Crystal record: BaSr3Bi2O (Immm)

This crystal was derived from Ba4Bi2O (I4/mmm) by replacing 75% of the Ba by Sr in an ordered pattern.

The geometry is from HSE06 (our DFT code, 420 eV cutoff) under symmetry constraints. Values from r2SCAN (our DFT code) and the hybrid HSE12+SOC (our DFT code) follow a separate relaxation.

Computing times, on virtual CPUs of a shared AMD EPYC server
Method | k-points | One run
HSE06 (our DFT code) | 5×5×5 | 46 s on 4 CPUs
r2SCAN (our DFT code) | 5×5×5 | 62 s on 1 CPU
r2SCAN+rVV10 (our DFT code) | 5×5×5 | 28 s on 1 CPU
HSE12+SOC (our DFT code) | 3×3×3 | 3.5 min on 2 CPUs
One run is the wall time to compute the 7-atom cell from scratch, at fixed geometry with those k-points, plus any analysis of its bands, orbitals and charges, which differs between methods. Semilocal runs correct the energies, forces and stresses of HSE12+SOC (our DFT code) for a coarse k-mesh, and a single run's time leaves them out.

A machine-learned potential finds that this structure, once disturbed, distorts and gains at least 8 meV per atom. HSE12 is a refit of the screened hybrid HSE06, with more exact exchange.

The crystal is orthorhombic (Immm). Its primitive cell in JSON:
{"lattice_angstrom": [[0.0, -5.1571, 0.0], [-5.0771, 0.0, 0.0], [2.5386, -2.5786, -8.9145]], "species": ["O", "Ba", "Sr", "Sr", "Sr", "Bi", "Bi"], "fractional": [[0.0, 0.0, 0.0], [0.5, 0.0, 0.0], [0.0, 0.5, 0.0], [0.1695, 0.8305, 0.6611], [0.8305, 0.1695, 0.3389], [0.359, 0.641, 0.282], [0.641, 0.359, 0.718]]}

Property | HSE06 | r2SCAN | HSE12+SOC
Band gap (eV) | 1.32 | 1.17 | 1.04
Formation energy (eV/atom) | −1.545 | −1.654 | n/a
Volume per atom (Å³) | 33.34 | 33.46 | 33.20
Bulk modulus (GPa) | n/a | n/a | 39
Harmonic-mean electron mass (m_e) | n/a | 0.245 | 0.225

In HSE06 the gap is indirect. All-electron LDA in the program FLEUR disagrees on the harmonic-mean electron mass, giving 0.080 m_e. Local-orbital PBEsol+D3 in the program SIESTA disagrees on the band gap, giving 0.64 eV.

At 0 K, HSE06 finds it unstable, with imaginary vibration at the zone centre (down to 96i cm⁻¹).